Monoclinic Pb5SnTe6 from first principles

The starting structure is a calculated one from the Alexandria database (agm006121966).

How was it computed?
Structure relaxed by HSE06 in the program VASP. Relaxed separately: r2SCAN (VASP) and the machine-learned potential MACE-MPA-0.

Computing times, on virtual CPUs of a shared Intel Xeon server
Method | k-points | One run
HSE06 (VASP) | 2×2×2 | not given
r2SCAN (VASP) | 4×4×3 | not given
GLLB-SC (GPAW) | 4×4×3 | 4.4 min on 2 CPUs
TASK (GPAW) | 4×4×3 | 12 min on 8 CPUs
LC-ωPBE (VASP) | 2×2×2 | not given
MACE-MPA-0 | n/a | under 1 s on 1 CPU
One run is the wall time to compute the 12-atom cell from scratch, at fixed geometry with those k-points, plus any analysis of its bands, orbitals and charges, which differs between methods. Semilocal runs correct the energies, forces and stresses of HSE06 (VASP) for a coarse k-mesh, and a single run's time leaves them out.

Spin-orbit coupling is left out of the properties listed below, though the crystal holds Pb and Te. The HSE06 k-mesh is coarse, which can put its gap about 0.05 eV off.

Where are the atoms?
data_Pb5SnTe6
_symmetry_space_group_name_H-M 'C2/m'
_symmetry_Int_Tables_number 12
_cell_length_a 7.947
_cell_length_b 13.764
_cell_length_c 7.949
_cell_angle_alpha 90
_cell_angle_beta 109.46
_cell_angle_gamma 90
loop_
_atom_site_label
_atom_site_fract_x
_atom_site_fract_y
_atom_site_fract_z
Sn1 0 0.5 0.5
Te1 0.7455 0 0.2512
Te2 0.2537 0.1643 0.2535
Pb1 0 0 0
Pb2 0 0.3318 0
Pb3 0 0.1663 0.5

What does the calculation predict?
Method | Band gap (eV) | Formation energy (eV/atom) | Volume per atom (Å³) | Bulk modulus (GPa)
HSE06 | 0.91 | −0.437 | 34.16 | n/a
r2SCAN | 0.79 | −0.467 | 34.50 | n/a
MACE-MPA-0 | n/a | −0.411 | 34.97 | 38

In HSE06 the gap is direct; the valence edge is mainly Te p and Sn s; the conduction edge is mainly Pb p and Te s. LC-ωPBE typically makes a semiconductor's gap 4.5 eV too wide. The hybrid LC-ωPBE in the program VASP disagrees on the band gap, giving 4.55 eV. The tight-binding model GFN1-xTB disagrees on the bulk modulus, giving 98 GPa.

What has been measured?
The measured band gap is 0.113 eV at 0 K (Tauber et al., 1967; on samples of about this composition whose sites are disordered), while HSE06 gives 0.91 eV.

What is known of its stability?
At 0 K, MACE-MPA-0 finds no imaginary vibration at the zone centre.